Relaxed structures: FePd3

In FePd3, one Fe atom in 8 was replaced by Al or Mo. All runs used one cell of 32 atoms, in which the atoms and the lattice relaxed.

FePd3 (Pm-3m), spin-polarized, relaxed in r2SCAN+rVV10:
{"group": "Pm-3m", "cell": {"a": 3.844}, "sites": [["Fe", "1a", 0, 0, 0], ["Pd", "3c", 0, 0.5, 0.5]]}

Al substituting for Fe in FePd3 (Pm-3m), 1 in 8, spin-polarized, relaxed in r2SCAN:
{"group": "Pm-3m", "cell": {"a": 7.722}, "sites": [["Al", "1a", 0, 0, 0], ["Fe", "1b", 0.5, 0.5, 0.5], ["Fe", "3c", 0, 0.5, 0.5], ["Fe", "3d", 0, 0, 0.5], ["Pd", "12i", 0, 0.2506, 0.2506], ["Pd", "12j", 0.2503, 0.2503, 0.5]]}

Al substituting for Fe in FePd3 (Pm-3m), 1 in 8, spin-polarized, relaxed in PBEsol:
{"group": "Pm-3m", "cell": {"a": 7.658}, "sites": [["Al", "1a", 0, 0, 0], ["Fe", "1b", 0.5, 0.5, 0.5], ["Fe", "3c", 0, 0.5, 0.5], ["Fe", "3d", 0, 0, 0.5], ["Pd", "12i", 0, 0.251, 0.251], ["Pd", "12j", 0.2503, 0.2503, 0.5]]}

Al substituting for Fe in FePd3 (Pm-3m), 1 in 8, spin-polarized, relaxed in r2SCAN+rVV10:
{"group": "Pm-3m", "cell": {"a": 7.69}, "sites": [["Al", "1a", 0, 0, 0], ["Fe", "1b", 0.5, 0.5, 0.5], ["Fe", "3c", 0, 0.5, 0.5], ["Fe", "3d", 0, 0, 0.5], ["Pd", "12i", 0, 0.2506, 0.2506], ["Pd", "12j", 0.2503, 0.2503, 0.5]]}

Mo substituting for Fe in FePd3 (Pm-3m), 1 in 8, spin-polarized, relaxed in r2SCAN:
{"group": "Pm-3m", "cell": {"a": 7.736}, "sites": [["Fe", "1b", 0.5, 0.5, 0.5], ["Fe", "3c", 0, 0.5, 0.5], ["Fe", "3d", 0, 0, 0.5], ["Mo", "1a", 0, 0, 0], ["Pd", "12i", 0, 0.25, 0.25], ["Pd", "12j", 0.2501, 0.2501, 0.5]]}

Mo substituting for Fe in FePd3 (Pm-3m), 1 in 8, spin-polarized, relaxed in PBEsol:
{"group": "Pm-3m", "cell": {"a": 7.671}, "sites": [["Fe", "1b", 0.5, 0.5, 0.5], ["Fe", "3c", 0, 0.5, 0.5], ["Fe", "3d", 0, 0, 0.5], ["Mo", "1a", 0, 0, 0], ["Pd", "12i", 0, 0.25, 0.25], ["Pd", "12j", 0.2501, 0.2501, 0.5]]}

Mo substituting for Fe in FePd3 (Pm-3m), 1 in 8, spin-polarized, relaxed in r2SCAN+rVV10:
{"group": "Pm-3m", "cell": {"a": 7.704}, "sites": [["Fe", "1b", 0.5, 0.5, 0.5], ["Fe", "3c", 0, 0.5, 0.5], ["Fe", "3d", 0, 0, 0.5], ["Mo", "1a", 0, 0, 0], ["Pd", "12i", 0, 0.2501, 0.2501], ["Pd", "12j", 0.2501, 0.2501, 0.5]]}
